Computed properties of LiInSn2O6 (R3)

This crystal was built from LiInTi2O6 (R3; itself made from NiTiO3 by substitution) by replacing Ti by Sn.

VASP relaxed the cell in PBEsol, with PBE PAW potentials (Li_sv, O, In_d, Sn_d), a 520 eV cutoff, Gaussian smearing of 0.02 eV. A copy was also relaxed with the machine-learned potential SevenNet-0.

Computing times, on virtual CPUs of a shared server
Method | k-points | One run
PBEsol (VASP) | 6×6×6 | 2.1 min on 1 CPU
SevenNet-0 | n/a | under 1 s on 1 CPU
One run is the wall time to compute the 10-atom cell from scratch, at fixed geometry with those k-points, plus any analysis of its bands, orbitals and charges, which differs between methods.

The crystal is trigonal (R3). Its primitive cell in POSCAR format:
LiInSn2O6
1.0
-2.6764 -1.5452 -4.8277
0 3.0904 -4.8277
2.6764 -1.5452 -4.8277
Li O Sn In
1 6 2 1
Direct
0.6314 0.6314 0.6314
0.2346 0.5533 0.9555
0.9555 0.2346 0.5533
0.5533 0.9555 0.2346
0.7675 0.4466 0.0504
0.0504 0.7675 0.4466
0.4466 0.0504 0.7675
0.1514 0.1514 0.1514
0.851 0.851 0.851
0.3583 0.3583 0.3583

Li has 6 O at 2.07 to 2.41 Å; In has 6 O at 2.13 to 2.26 Å; Sn has 6 O at 2.04 to 2.13 Å.

Property | PBEsol | SevenNet-0
Band gap (eV) | 1.91 | n/a
Formation energy (eV/atom) | −1.790 | −1.724
Volume per atom (Å³) | 11.98 | 12.43
Bulk modulus (GPa) | n/a | 113
Harmonic-mean electron mass (m_e) | 0.249 | n/a

In PBEsol the gap is indirect; the valence edge is mainly O p.

At 0 K, SevenNet-0 finds no imaginary vibration in a supercell of 80 atoms.